CaAg2C2O6 (P-3)

The starting structure is a calculated one from the Alexandria database (agm004571139).

VASP relaxed the cell in r2SCAN+rVV10, with PBE PAW potentials (C, O, Ca_sv, Ag), a 520 eV cutoff, Gaussian smearing of 0.02 eV. That geometry also served for the hybrid HSE06 (VASP). A copy was also relaxed with rev-vdW-DF2 (VASP).

Computing times, on virtual CPUs of a shared Intel Xeon server
Method | k-points | One run
r2SCAN+rVV10 (VASP) | 6×6×4 | 5.4 min on 1 CPU
rev-vdW-DF2 (VASP) | 6×6×4 | 2.3 min on 1 CPU
SCAN (VASP) | 6×6×4 | 4.7 min on 1 CPU
mBEEF (VASP) | 6×6×4 | 4.5 min on 1 CPU
DSH (VASP) | 3×3×3 | 5.4 min on 8 CPUs
HSE06 (VASP) | 3×3×3 | 2.9 min on 8 CPUs
HSE06+BSE (VASP) | 7×7×5 | 41 min on 16 CPUs
One run is the wall time to compute the 11-atom cell from scratch, at fixed geometry with those k-points, plus any analysis of its bands, orbitals and charges, which differs between methods. One run of DSH (VASP) leaves out the run for its permittivity. The time of a method with +BSE in its name includes its semilocal bands and screening, but not the run whose gap it borrows.

A machine-learned potential finds that this structure, once disturbed, distorts and gains at least 37 meV per atom. The formation energy's elemental references include diamond-cubic C.

Property | Method and value
Band gap (eV) | r2SCAN+rVV10 gives 2.55, HSE06 gives 3.96, rev-vdW-DF2 gives 2.09
Formation energy (eV/atom) | r2SCAN+rVV10 gives −1.551, rev-vdW-DF2 gives −1.505
Volume per atom (Å³) | r2SCAN+rVV10 gives 12.98, rev-vdW-DF2 gives 13.41
Harmonic-mean electron mass (m_e) | r2SCAN+rVV10 gives 0.643, rev-vdW-DF2 gives 0.678

In r2SCAN+rVV10 the gap is indirect; the valence edge is mainly O p and Ag d. The hybrid DSH in the program VASP disagrees on the band gap, giving 5.81 eV. Excitons were added by the Bethe-Salpeter equation (HSE06+BSE, in VASP), on r2SCAN bands moved rigidly to the gap of HSE06. In tests, such excitons' binding energies lay 10 to 90% above those of published calculations. The ions are held still. In a polar crystal their screening weakens the real binding, at times severalfold if it is well under 1 eV. The equation's k-mesh and limited bands can put its refractive index 5% off, or 10% near the absorption edge. HSE06's gap is often 1 to 3 eV too narrow in a wide-gap crystal, and about 1 eV in a thin film, which puts the excitons too low by as much, and an index up to 15% too high. In HSE06+BSE, the lowest direct exciton's binding energy is 1.12 eV, the lowest bright exciton's energy is 3.62 eV and the mean refractive index at 589 nm is 1.80. The binding energy counts from the smallest direct gap, and that exciton is bright.

data_CaAg2C2O6
_symmetry_space_group_name_H-M 'P-3'
_symmetry_Int_Tables_number 147
_cell_length_a 5.333
_cell_length_b 5.333
_cell_length_c 5.795
_cell_angle_alpha 90
_cell_angle_beta 90
_cell_angle_gamma 120
loop_
_atom_site_label
_atom_site_fract_x
_atom_site_fract_y
_atom_site_fract_z
C1 0.6667 0.3333 0.2316
O1 0.4015 0.2785 0.2323
Ca1 0 0 0
Ag1 0.3333 0.6667 0.2883